Relaxed structures: PdTe2

In PdTe2, one Pd atom in 8 was replaced by Co, Cu or Pt. All runs used one cell of 24 atoms, in which the atoms and the lattice relaxed.

Co substituting for Pd in PdTe2 (Pa-3), 1 in 8, relaxed in PBEsol (VASP):
{"group": "R-3", "cell": {"a": 9.207, "c": 22.686}, "sites": [["Co", "3a", 0, 0, 0], ["Pd", "3b", 0, 0, 0.5], ["Pd", "9d", 0, 0.5, 0.5], ["Pd", "9e", 0, 0.5, 0], ["Te", "6c", 0, 0, 0.1847], ["Te", "6c", 0, 0, 0.3165], ["Te", "18f", 0.0102, 0.7687, 0.9414], ["Te", "18f", 0.0105, 0.7543, 0.4385]]}

Cu substituting for Pd in PdTe2 (Pa-3), 1 in 8, relaxed in PBEsol (VASP):
{"group": "R-3", "cell": {"a": 9.293, "c": 22.648}, "sites": [["Cu", "3b", 0, 0, 0.5], ["Pd", "3a", 0, 0, 0], ["Pd", "9d", 0, 0.5, 0.5], ["Pd", "9e", 0, 0.5, 0], ["Te", "6c", 0, 0, 0.1841], ["Te", "6c", 0, 0, 0.3167], ["Te", "18f", 0.0057, 0.7532, 0.9382], ["Te", "18f", 0.009, 0.7554, 0.4391]]}

Pt substituting for Pd in PdTe2 (Pa-3), 1 in 8, relaxed in PBEsol (VASP):
{"group": "R-3", "cell": {"a": 9.273, "c": 22.819}, "sites": [["Pd", "3a", 0, 0, 0], ["Pd", "9d", 0, 0.5, 0.5], ["Pd", "9e", 0, 0.5, 0], ["Pt", "3b", 0, 0, 0.5], ["Te", "6c", 0, 0, 0.1835], ["Te", "6c", 0, 0, 0.3155], ["Te", "18f", 0.01, 0.254, 0.4386], ["Te", "18f", 0.0118, 0.2562, 0.9389]]}
